Relaxed structures: Bi4Te3

In Bi4Te3, every Bi atom was replaced by P, Y, Nb or In. Each began in the structure of Bi4Te3, and the atoms and the lattice relaxed within its symmetry.

Bi4Te3 (R-3m), relaxed in r2SCAN+rVV10 (our DFT code):
{"group": "R-3m", "cell": {"a": 4.448, "c": 42.73}, "sites": [["Bi", "6c", 0, 0, 0.1475], ["Bi", "6c", 0, 0, 0.2865], ["Te", "3a", 0, 0, 0], ["Te", "6c", 0, 0, 0.4199]]}

Bi4Te3 (R-3m), relaxed in rVV10 (Quantum ESPRESSO):
{"group": "R-3m", "cell": {"a": 4.545, "c": 42.627}, "sites": [["Bi", "6c", 0, 0, 0.1471], ["Bi", "6c", 0, 0, 0.2858], ["Te", "3a", 0, 0, 0], ["Te", "6c", 0, 0, 0.4213]]}

Bi4Te3 (R-3m), relaxed in LDA (our DFT code):
{"group": "R-3m", "cell": {"a": 4.409, "c": 41.005}, "sites": [["Bi", "6c", 0, 0, 0.1466], ["Bi", "6c", 0, 0, 0.2856], ["Te", "3a", 0, 0, 0], ["Te", "6c", 0, 0, 0.4224]]}

P4Te3 (R-3m), relaxed in r2SCAN+rVV10 (our DFT code):
{"group": "R-3m", "cell": {"a": 3.817, "c": 37.374}, "sites": [["P", "6c", 0, 0, 0.1528], ["P", "6c", 0, 0, 0.2844], ["Te", "3a", 0, 0, 0], ["Te", "6c", 0, 0, 0.4244]]}

P4Te3 (R-3m), relaxed in rVV10 (Quantum ESPRESSO):
{"group": "R-3m", "cell": {"a": 3.904, "c": 38.508}, "sites": [["P", "6c", 0, 0, 0.1531], ["P", "6c", 0, 0, 0.2844], ["Te", "3a", 0, 0, 0], ["Te", "6c", 0, 0, 0.4237]]}

P4Te3 (R-3m), relaxed in LDA (our DFT code):
{"group": "R-3m", "cell": {"a": 3.789, "c": 35.82}, "sites": [["P", "6c", 0, 0, 0.1521], ["P", "6c", 0, 0, 0.283], ["Te", "3a", 0, 0, 0], ["Te", "6c", 0, 0, 0.4279]]}

P4Te3 (R-3m), relaxed in optB88-vdW (CP2K):
{"group": "R-3m", "cell": {"a": 3.919, "c": 38.195}, "sites": [["P", "6c", 0, 0, 0.1528], ["P", "6c", 0, 0, 0.2842], ["Te", "3a", 0, 0, 0], ["Te", "6c", 0, 0, 0.4247]]}

Y4Te3 (R-3m), relaxed in rVV10 (Quantum ESPRESSO):
{"group": "R-3m", "cell": {"a": 4.199, "c": 42.875}, "sites": [["Te", "3a", 0, 0, 0], ["Te", "6c", 0, 0, 0.4227], ["Y", "6c", 0, 0, 0.1353], ["Y", "6c", 0, 0, 0.2878]]}

Y4Te3 (R-3m), relaxed in LDA (our DFT code):
{"group": "R-3m", "cell": {"a": 4.091, "c": 41.344}, "sites": [["Te", "3a", 0, 0, 0], ["Te", "6c", 0, 0, 0.423], ["Y", "6c", 0, 0, 0.1345], ["Y", "6c", 0, 0, 0.2876]]}

Y4Te3 (R-3m), relaxed in optB88-vdW (CP2K):
{"group": "R-3m", "cell": {"a": 4.176, "c": 42.561}, "sites": [["Te", "3a", 0, 0, 0], ["Te", "6c", 0, 0, 0.4226], ["Y", "6c", 0, 0, 0.1353], ["Y", "6c", 0, 0, 0.2881]]}

Nb4Te3 (R-3m), relaxed in r2SCAN+rVV10 (our DFT code):
{"group": "R-3m", "cell": {"a": 3.434, "c": 43.577}, "sites": [["Nb", "6c", 0, 0, 0.1454], ["Nb", "6c", 0, 0, 0.285], ["Te", "3a", 0, 0, 0], ["Te", "6c", 0, 0, 0.4274]]}

Nb4Te3 (R-3m), relaxed in rVV10 (Quantum ESPRESSO):
{"group": "R-3m", "cell": {"a": 3.471, "c": 44.883}, "sites": [["Nb", "6c", 0, 0, 0.1459], ["Nb", "6c", 0, 0, 0.285], ["Te", "3a", 0, 0, 0], ["Te", "6c", 0, 0, 0.4272]]}

Nb4Te3 (R-3m), relaxed in LDA (our DFT code):
{"group": "R-3m", "cell": {"a": 3.35, "c": 43.482}, "sites": [["Nb", "6c", 0, 0, 0.1454], ["Nb", "6c", 0, 0, 0.2851], ["Te", "3a", 0, 0, 0], ["Te", "6c", 0, 0, 0.4279]]}

Nb4Te3 (R-3m), relaxed in optB88-vdW (CP2K):
{"group": "R-3m", "cell": {"a": 3.507, "c": 44.158}, "sites": [["Nb", "6c", 0, 0, 0.146], ["Nb", "6c", 0, 0, 0.2851], ["Te", "3a", 0, 0, 0], ["Te", "6c", 0, 0, 0.4268]]}

In4Te3 (R-3m), relaxed in r2SCAN+rVV10 (our DFT code):
{"group": "R-3m", "cell": {"a": 4.324, "c": 38.882}, "sites": [["In", "6c", 0, 0, 0.1416], ["In", "6c", 0, 0, 0.2867], ["Te", "3a", 0, 0, 0], ["Te", "6c", 0, 0, 0.4301]]}

In4Te3 (R-3m), relaxed in rVV10 (Quantum ESPRESSO):
{"group": "R-3m", "cell": {"a": 4.44, "c": 39.79}, "sites": [["In", "6c", 0, 0, 0.1411], ["In", "6c", 0, 0, 0.2868], ["Te", "3a", 0, 0, 0], ["Te", "6c", 0, 0, 0.4304]]}

In4Te3 (R-3m), relaxed in LDA (our DFT code):
{"group": "R-3m", "cell": {"a": 4.254, "c": 38.222}, "sites": [["In", "6c", 0, 0, 0.142], ["In", "6c", 0, 0, 0.2864], ["Te", "3a", 0, 0, 0], ["Te", "6c", 0, 0, 0.4301]]}

In4Te3 (R-3m), relaxed in optB88-vdW (CP2K):
{"group": "R-3m", "cell": {"a": 4.438, "c": 39.701}, "sites": [["In", "6c", 0, 0, 0.141], ["In", "6c", 0, 0, 0.2868], ["Te", "3a", 0, 0, 0], ["Te", "6c", 0, 0, 0.4304]]}

Nb4Te3 (R-3m), held on the lattice of Bi4Te3, relaxed in r2SCAN+rVV10 (our DFT code):
{"group": "R-3m", "cell": {"a": 4.45, "c": 42.645}, "sites": [["Nb", "6c", 0, 0, 0.1558], ["Nb", "6c", 0, 0, 0.3151], ["Te", "3a", 0, 0, 0], ["Te", "6c", 0, 0, 0.3855]]}

Nb4Te3 (R-3m), held on the lattice of Bi4Te3, relaxed in rVV10 (Quantum ESPRESSO):
{"group": "R-3m", "cell": {"a": 4.545, "c": 42.587}, "sites": [["Nb", "6c", 0, 0, 0.1566], ["Nb", "6c", 0, 0, 0.3148], ["Te", "3a", 0, 0, 0], ["Te", "6c", 0, 0, 0.3865]]}

Nb4Te3 (R-3m), held on the lattice of Bi4Te3, relaxed in LDA (our DFT code):
{"group": "R-3m", "cell": {"a": 4.409, "c": 41.005}, "sites": [["Nb", "6c", 0, 0, 0.1569], ["Nb", "6c", 0, 0, 0.3146], ["Te", "3a", 0, 0, 0], ["Te", "6c", 0, 0, 0.3859]]}

Nb4Te3 (R-3m), held on the lattice of Bi4Te3, relaxed in optB88-vdW (CP2K):
{"group": "R-3m", "cell": {"a": 4.558, "c": 43.24}, "sites": [["Nb", "6c", 0, 0, 0.1573], ["Nb", "6c", 0, 0, 0.3153], ["Te", "3a", 0, 0, 0], ["Te", "6c", 0, 0, 0.3853]]}
